Ta3Ti3Ge2Si (P-62m)

This crystal was built from Zr3Ti3Ge2Si (P-62m) by replacing Zr by Ta.

r2SCAN: meta-GGA DFT (our DFT code), gave the structure
HSE06: hybrid DFT (our DFT code), relaxed for itself
PBEsol: plane-wave DFT (our DFT code), relaxed for itself
PET-OMat-S: machine-learned potential, relaxed for itself

Computing times, on virtual CPUs of a shared AMD EPYC server
Method | k-points | One run
r2SCAN (our DFT code) | 5×5×8 | 42 s on 1 CPU
PBEsol (our DFT code) | 5×5×8 | 20 s on 1 CPU
OFR2 (VASP) | 5×5×8 | not given
r2SCAN+D3(BJ)+SOC (our DFT code) | 5×5×8 | 1.8 min on 1 CPU
HSE06 (our DFT code) | 5×5×8 | 72 s on 4 CPUs
PET-OMat-S | n/a | under 1 s on 1 CPU
PBEsol+DMFT (w2dynamics) | 12×6×6 | not given
One run is the wall time to compute the 9-atom cell from scratch, at fixed geometry with those k-points, plus any analysis of its bands, orbitals and charges, which differs between methods. DMFT's k-points and times are for primitive cells, which can have fewer atoms, and one run covers its bands and all the iterations of its loop.

HSE06 tends to make a metal's bands too wide and its moments too large, so a GGA is often nearer to measurement. The density of states is a broadened average over interpolated bands, and can be 20% or more from the value at the Fermi level itself.

The crystal is hexagonal (P-62m). Its primitive cell in POSCAR format:
Ta3Ti3Ge2Si
1.0
6.8117 0 0
-3.4059 5.8991 0
0 0 3.5904
Si Ti Ge Ta
1 3 2 3
Direct
0 0 0
0.7505 0 0.5
0.2495 0.2495 0.5
0 0.7505 0.5
0.3333 0.6667 0.5
0.6667 0.3333 0.5
0.4101 0 0
0.5899 0.5899 0
0 0.4101 0

Property | r2SCAN | HSE06 | PBEsol | PET-OMat-S
Formation energy (eV/atom) | −0.576 | −0.632 | −0.586 | −0.545
Volume per atom (Å³) | 16.03 | 15.94 | 15.75 | 16.23
Bulk modulus (GPa) | n/a | n/a | 186 | 168
Density of states at E_F (states/eV per atom) | 0.75 | 0.40 | 0.79 | n/a
Shear modulus (GPa) | n/a | n/a | 93 | 89
Debye temperature from elasticity (K) | n/a | n/a | 402 | 395
Highest phonon at Γ (cm⁻¹) | n/a | n/a | 497 | 475

It has no band gap in r2SCAN, and the states at the Fermi level are mainly Ti d and Ta d. It has none in HSE06 either. Dynamical mean-field theory (PBEsol+DMFT in w2dynamics; U = 3.7 eV and J = 0.57 eV on Ti d) describes the paramagnet at 600 K. Such results depend on U and J. The paramagnet is a Fermi liquid. It has a mass enhancement of 1.1 and no large unscreened d moment.

At 0 K, r2SCAN finds no imaginary vibration in a supercell of 144 atoms.